Relaxed structures: SnGe

In SnGe, every Sn atom was replaced by Si or In. Each began in the structure of SnGe, and the atoms and the lattice relaxed within its symmetry.

InGe (I-4m2), unstable to distortion according to a learned potential, relaxed in PBEsol:
{"group": "I-4m2", "cell": {"a": 5.436, "c": 2.994}, "sites": [["Ge", "2a", 0, 0, 0], ["In", "2c", 0, 0.5, 0.25]]}
